Relaxed structures: Y3AlN4

In Y3AlN4, every N atom was replaced by As or Sb. Each began in the structure of Y3AlN4, and the atoms and the lattice relaxed within its symmetry.

Y3AlN4 (R3m), relaxed in BLYP (VASP):
{"group": "R3m", "cell": {"a": 3.625, "c": 35.811}, "sites": [["Al", "3a", 0, 0, 0.5026], ["N", "3a", 0, 0, 0.0643], ["N", "3a", 0, 0, 0.3092], ["N", "3a", 0, 0, 0.5553], ["N", "3a", 0, 0, 0.8197], ["Y", "3a", 0, 0, 0.2446], ["Y", "3a", 0, 0, 0.7546], ["Y", "3a", 0, 0, 0.9997]]}

Y3AlN4 (R3m), relaxed in MS-PBEl (VASP):
{"group": "R3m", "cell": {"a": 3.585, "c": 35.462}, "sites": [["Al", "3a", 0, 0, 0.4975], ["N", "3a", 0, 0, 0.1801], ["N", "3a", 0, 0, 0.4447], ["N", "3a", 0, 0, 0.6909], ["N", "3a", 0, 0, 0.9357], ["Y", "3a", 0, 0, 0.0003], ["Y", "3a", 0, 0, 0.2453], ["Y", "3a", 0, 0, 0.7555]]}

Y3AlN4 (R3m), relaxed in WC (SIESTA):
{"group": "R3m", "cell": {"a": 3.56, "c": 35.297}, "sites": [["Al", "3a", 0, 0, 0.4979], ["N", "3a", 0, 0, 0.1804], ["N", "3a", 0, 0, 0.4445], ["N", "3a", 0, 0, 0.6908], ["N", "3a", 0, 0, 0.9357], ["Y", "3a", 0, 0, 0.0001], ["Y", "3a", 0, 0, 0.2455], ["Y", "3a", 0, 0, 0.7551]]}

Y3AlAs4 (R3m), unstable to distortion according to a learned potential, relaxed in PBEsol (our DFT code):
{"group": "R3m", "cell": {"a": 4.316, "c": 44.701}, "sites": [["Al", "3a", 0, 0, 0.5008], ["As", "3a", 0, 0, 0.0632], ["As", "3a", 0, 0, 0.3094], ["As", "3a", 0, 0, 0.5557], ["As", "3a", 0, 0, 0.8176], ["Y", "3a", 0, 0, 0.0012], ["Y", "3a", 0, 0, 0.2474], ["Y", "3a", 0, 0, 0.7547]]}

Y3AlAs4 (R3m), unstable to distortion according to a learned potential, relaxed in WC (SIESTA):
{"group": "R3m", "cell": {"a": 4.32, "c": 44.641}, "sites": [["Al", "3a", 0, 0, 0.5008], ["As", "3a", 0, 0, 0.0631], ["As", "3a", 0, 0, 0.3095], ["As", "3a", 0, 0, 0.556], ["As", "3a", 0, 0, 0.8175], ["Y", "3a", 0, 0, 0.0012], ["Y", "3a", 0, 0, 0.2474], ["Y", "3a", 0, 0, 0.7545]]}

Y3AlSb4 (R3m), unstable to distortion according to a learned potential, relaxed in PBEsol (our DFT code):
{"group": "R3m", "cell": {"a": 4.601, "c": 48.68}, "sites": [["Al", "3a", 0, 0, 0.5007], ["Sb", "3a", 0, 0, 0.0628], ["Sb", "3a", 0, 0, 0.3092], ["Sb", "3a", 0, 0, 0.5554], ["Sb", "3a", 0, 0, 0.8172], ["Y", "3a", 0, 0, 0.0017], ["Y", "3a", 0, 0, 0.248], ["Y", "3a", 0, 0, 0.7551]]}

Y3AlSb4 (R3m), unstable to distortion according to a learned potential, relaxed in BLYP (VASP):
{"group": "R3m", "cell": {"a": 4.814, "c": 49.076}, "sites": [["Al", "3a", 0, 0, 0.499], ["Sb", "3a", 0, 0, 0.1832], ["Sb", "3a", 0, 0, 0.4429], ["Sb", "3a", 0, 0, 0.6899], ["Sb", "3a", 0, 0, 0.9369], ["Y", "3a", 0, 0, 0.2465], ["Y", "3a", 0, 0, 0.7523], ["Y", "3a", 0, 0, 0.9992]]}

Y3AlSb4 (R3m), unstable to distortion according to a learned potential, relaxed in MS-PBEl (VASP):
{"group": "R3m", "cell": {"a": 4.705, "c": 49.014}, "sites": [["Al", "3a", 0, 0, 0.5009], ["Sb", "3a", 0, 0, 0.063], ["Sb", "3a", 0, 0, 0.3094], ["Sb", "3a", 0, 0, 0.5558], ["Sb", "3a", 0, 0, 0.8175], ["Y", "3a", 0, 0, 0.0013], ["Y", "3a", 0, 0, 0.2476], ["Y", "3a", 0, 0, 0.7546]]}

Y3AlSb4 (R3m), unstable to distortion according to a learned potential, relaxed in WC (SIESTA):
{"group": "R3m", "cell": {"a": 4.608, "c": 48.624}, "sites": [["Al", "3a", 0, 0, 0.5005], ["Sb", "3a", 0, 0, 0.0628], ["Sb", "3a", 0, 0, 0.3093], ["Sb", "3a", 0, 0, 0.5556], ["Sb", "3a", 0, 0, 0.8171], ["Y", "3a", 0, 0, 0.0017], ["Y", "3a", 0, 0, 0.248], ["Y", "3a", 0, 0, 0.755]]}
